Relaxed structures: GeSb2SeTe3

Hydrostatic pressure was applied to GeSb2SeTe3. The atoms and the lattice relaxed at each pressure.

GeSb2SeTe3 (Imm2), unstable to distortion according to a learned potential, relaxed in r2SCAN (VASP):
{"group": "Imm2", "cell": {"a": 5.94, "b": 6.073, "c": 12.342}, "sites": [["Ge", "2a", 0, 0, 0.0335], ["Sb", "2a", 0, 0, 0.5193], ["Sb", "2b", 0, 0.5, 0.7442], ["Se", "2a", 0, 0, 0.2304], ["Te", "2a", 0, 0, 0.7449], ["Te", "2b", 0, 0.5, 0.4912], ["Te", "2b", 0, 0.5, 0.9865]]}

GeSb2SeTe3 (Imm2), at 1 GPa, relaxed in r2SCAN (VASP):
{"group": "Imm2", "cell": {"a": 5.908, "b": 6.029, "c": 12.106}, "sites": [["Ge", "2a", 0, 0, 0.0319], ["Sb", "2a", 0, 0, 0.5166], ["Sb", "2b", 0, 0.5, 0.7446], ["Se", "2a", 0, 0, 0.2329], ["Te", "2a", 0, 0, 0.7469], ["Te", "2b", 0, 0.5, 0.4868], ["Te", "2b", 0, 0.5, 0.9903]]}

GeSb2SeTe3 (Imm2), at 1 GPa, relaxed in PBEsol (VASP):
{"group": "Imm2", "cell": {"a": 5.861, "b": 5.958, "c": 11.7}, "sites": [["Ge", "2a", 0, 0, 0.0281], ["Sb", "2a", 0, 0, 0.5105], ["Sb", "2b", 0, 0.5, 0.744], ["Se", "2a", 0, 0, 0.239], ["Te", "2a", 0, 0, 0.7516], ["Te", "2b", 0, 0.5, 0.479], ["Te", "2b", 0, 0.5, 0.9979]]}

GeSb2SeTe3 (Imm2), at 1 GPa, relaxed in PBE (SIESTA):
{"group": "Imm2", "cell": {"a": 5.986, "b": 6.081, "c": 12.02}, "sites": [["Ge", "2a", 0, 0, 0.0297], ["Sb", "2a", 0, 0, 0.5141], ["Sb", "2b", 0, 0.5, 0.7455], ["Se", "2a", 0, 0, 0.2374], ["Te", "2a", 0, 0, 0.7506], ["Te", "2b", 0, 0.5, 0.478], ["Te", "2b", 0, 0.5, 0.9948]]}

GeSb2SeTe3 (Imm2), at 2 GPa, relaxed in r2SCAN (VASP):
{"group": "Imm2", "cell": {"a": 5.877, "b": 5.989, "c": 11.914}, "sites": [["Ge", "2a", 0, 0, 0.0307], ["Sb", "2a", 0, 0, 0.5143], ["Sb", "2b", 0, 0.5, 0.7448], ["Se", "2a", 0, 0, 0.235], ["Te", "2a", 0, 0, 0.7484], ["Te", "2b", 0, 0.5, 0.4832], ["Te", "2b", 0, 0.5, 0.9936]]}

GeSb2SeTe3 (Imm2), at 2 GPa, relaxed in PBEsol (VASP):
{"group": "Imm2", "cell": {"a": 5.83, "b": 5.925, "c": 11.555}, "sites": [["Ge", "2a", 0, 0, 0.0265], ["Sb", "2a", 0, 0, 0.5083], ["Sb", "2b", 0, 0.5, 0.7443], ["Se", "2a", 0, 0, 0.2404], ["Te", "2a", 0, 0, 0.7528], ["Te", "2b", 0, 0.5, 0.0015], ["Te", "2b", 0, 0.5, 0.4763]]}

GeSb2SeTe3 (Imm2), at 2 GPa, relaxed in PBE (SIESTA):
{"group": "Imm2", "cell": {"a": 5.953, "b": 6.041, "c": 11.839}, "sites": [["Ge", "2a", 0, 0, 0.0282], ["Sb", "2a", 0, 0, 0.5115], ["Sb", "2b", 0, 0.5, 0.7457], ["Se", "2a", 0, 0, 0.2393], ["Te", "2a", 0, 0, 0.7517], ["Te", "2b", 0, 0.5, 0.4746], ["Te", "2b", 0, 0.5, 0.999]]}

GeSb2SeTe3 (Imm2), at 3 GPa, relaxed in r2SCAN (VASP):
{"group": "Imm2", "cell": {"a": 5.851, "b": 5.955, "c": 11.75}, "sites": [["Ge", "2a", 0, 0, 0.0292], ["Sb", "2a", 0, 0, 0.5122], ["Sb", "2b", 0, 0.5, 0.745], ["Se", "2a", 0, 0, 0.2367], ["Te", "2a", 0, 0, 0.7498], ["Te", "2b", 0, 0.5, 0.4803], ["Te", "2b", 0, 0.5, 0.9969]]}

GeSb2SeTe3 (Imm2), at 3 GPa, relaxed in PBEsol (VASP):
{"group": "Imm2", "cell": {"a": 5.803, "b": 5.896, "c": 11.432}, "sites": [["Ge", "2a", 0, 0, 0.025], ["Sb", "2a", 0, 0, 0.5062], ["Sb", "2b", 0, 0.5, 0.7446], ["Se", "2a", 0, 0, 0.2414], ["Te", "2a", 0, 0, 0.7536], ["Te", "2b", 0, 0.5, 0.0049], ["Te", "2b", 0, 0.5, 0.4743]]}

GeSb2SeTe3 (Imm2), at 3 GPa, relaxed in PBE (GPAW):
{"group": "Imm2", "cell": {"a": 5.871, "b": 5.966, "c": 11.707}, "sites": [["Ge", "2a", 0, 0, 0.0276], ["Sb", "2a", 0, 0, 0.511], ["Sb", "2b", 0, 0.5, 0.7442], ["Se", "2a", 0, 0, 0.2392], ["Te", "2a", 0, 0, 0.7516], ["Te", "2b", 0, 0.5, 0.4778], ["Te", "2b", 0, 0.5, 0.9986]]}
